Relaxed structures: RuCoNi2

A uniaxial stress strained RuCoNi2 along [100]. Positive strain is tensile. Indices refer to the conventional cell of the ordered crystal (Cc). The atoms and the rest of the lattice relaxed, so that the only stress is the imposed one.

RuCoNi2 (Cc), -2.4% uniaxial strain along [100], spin-polarized, relaxed in PBE (VASP):
{"group": "Cc", "cell": {"a": 4.995, "b": 8.961, "c": 4.804, "beta": 120.47}, "sites": [["Co", "4a", 0.2555, 0.2085, 0.7555], ["Ni", "4a", 0.2446, 0.2923, 0.2429], ["Ni", "4a", 0.499, 0.0428, 0.2484], ["Ru", "4a", 0.0009, 0.0468, 0.2533]]}

RuCoNi2 (Cc), -1.2% uniaxial strain along [100], spin-polarized, relaxed in PBE (VASP):
{"group": "Cc", "cell": {"a": 5.057, "b": 8.927, "c": 4.81, "beta": 120.83}, "sites": [["Co", "4a", 0.2557, 0.2092, 0.7555], ["Ni", "4a", 0.2444, 0.2916, 0.2429], ["Ni", "4a", 0.4991, 0.0424, 0.2485], ["Ru", "4a", 0.0009, 0.046, 0.2532]]}

RuCoNi2 (Cc), +1.2% uniaxial strain along [100], spin-polarized, relaxed in PBE (VASP):
{"group": "Cc", "cell": {"a": 5.18, "b": 8.857, "c": 4.822, "beta": 121.54}, "sites": [["Co", "4a", 0.2561, 0.2105, 0.7554], ["Ni", "4a", 0.2438, 0.2905, 0.243], ["Ni", "4a", 0.4992, 0.0416, 0.2485], ["Ru", "4a", 0.0008, 0.0445, 0.2531]]}

RuCoNi2 (Cc), +2.4% uniaxial strain along [100], spin-polarized, relaxed in PBE (VASP):
{"group": "Cc", "cell": {"a": 5.241, "b": 8.821, "c": 4.828, "beta": 121.9}, "sites": [["Co", "4a", 0.2564, 0.2112, 0.7555], ["Ni", "4a", 0.2435, 0.2898, 0.243], ["Ni", "4a", 0.4993, 0.0412, 0.2485], ["Ru", "4a", 0.0008, 0.0438, 0.2531]]}

RuCoNi2 (Cc), +2.4% uniaxial strain along [100], other dimensions held, spin-polarized, relaxed in PBE (VASP):
{"group": "Cc", "cell": {"a": 5.241, "b": 8.892, "c": 4.847, "beta": 121.79}, "sites": [["Co", "4a", 0.256, 0.2109, 0.7551], ["Ni", "4a", 0.2438, 0.2901, 0.2433], ["Ni", "4a", 0.4993, 0.0415, 0.2485], ["Ru", "4a", 0.0009, 0.044, 0.2531]]}
